Relaxed structures: LiMgN

One point defect at a time was put into LiMgN: Li vacancy; N vacancy. The perfect cell has 48 atoms. Its lattice was held, and the atoms relaxed.

LiMgN (F-43m), relaxed in mBEEF (VASP):
{"group": "F-43m", "cell": {"a": 4.918}, "sites": [["Li", "4a", 0, 0, 0], ["Mg", "4b", 0, 0, 0.5], ["N", "4d", 0.25, 0.25, 0.75]]}

A neutral Li vacancy in LiMgN (F-43m), 48-atom cell, relaxed in r2SCAN (our DFT code):
{"group": "I-43m", "cell": {"a": 9.918}, "sites": [["Li", "6b", 0, 0, 0.5], ["Li", "24g", 0.0062, 0.2506, 0.2506], ["Mg", "8c", 0.2452, 0.2452, 0.7548], ["Mg", "12d", 0, 0.25, 0.5], ["Mg", "12e", 0, 0, 0.2367], ["N", "8c", 0.1319, 0.1319, 0.1319], ["N", "24g", 0.1233, 0.1233, 0.6268]]}

A neutral Li vacancy in LiMgN (F-43m), 48-atom cell, relaxed in PBEsol (our DFT code):
{"group": "I-43m", "cell": {"a": 9.93}, "sites": [["Li", "6b", 0, 0, 0.5], ["Li", "24g", 0.0066, 0.2506, 0.2506], ["Mg", "8c", 0.2448, 0.2448, 0.7552], ["Mg", "12d", 0, 0.25, 0.5], ["Mg", "12e", 0, 0, 0.2362], ["N", "8c", 0.1322, 0.1322, 0.1322], ["N", "24g", 0.1231, 0.1231, 0.6269]]}

A neutral Li vacancy in LiMgN (F-43m), 48-atom cell, relaxed in mBEEF (VASP):
{"group": "I-43m", "cell": {"a": 9.835}, "sites": [["Li", "6b", 0, 0, 0.5], ["Li", "24g", 0.0089, 0.2503, 0.2503], ["Mg", "8c", 0.2436, 0.2436, 0.7564], ["Mg", "12d", 0, 0.25, 0.5], ["Mg", "12e", 0, 0, 0.237], ["N", "8c", 0.1325, 0.1325, 0.1325], ["N", "24g", 0.1229, 0.1229, 0.6269]]}

A neutral N vacancy in LiMgN (F-43m), 48-atom cell, spin-polarized, relaxed in r2SCAN (our DFT code):
{"group": "I-43m", "cell": {"a": 9.918}, "sites": [["Li", "8c", 0.1327, 0.1327, 0.8673], ["Li", "24g", 0.1246, 0.3748, 0.6252], ["Mg", "8c", 0.1281, 0.1281, 0.1281], ["Mg", "24g", 0.1234, 0.3761, 0.3761], ["N", "6b", 0, 0, 0.5], ["N", "24g", 0.0006, 0.2508, 0.7492]]}

A neutral N vacancy in LiMgN (F-43m), 48-atom cell, spin-polarized, relaxed in PBEsol (our DFT code):
{"group": "I-43m", "cell": {"a": 9.93}, "sites": [["Li", "8c", 0.1329, 0.1329, 0.8671], ["Li", "24g", 0.1247, 0.3751, 0.6249], ["Mg", "8c", 0.128, 0.128, 0.128], ["Mg", "24g", 0.1231, 0.3759, 0.3759], ["N", "6b", 0, 0, 0.5], ["N", "24g", 0.0008, 0.2504, 0.7496]]}

A neutral N vacancy in LiMgN (F-43m), 48-atom cell, spin-polarized, relaxed in mBEEF (VASP):
{"group": "I-43m", "cell": {"a": 9.835}, "sites": [["Li", "8c", 0.1334, 0.1334, 0.8666], ["Li", "24g", 0.1248, 0.1248, 0.3745], ["Mg", "8c", 0.1271, 0.1271, 0.1271], ["Mg", "24g", 0.123, 0.376, 0.376], ["N", "6b", 0, 0, 0.5], ["N", "24g", 0.001, 0.2507, 0.7493]]}
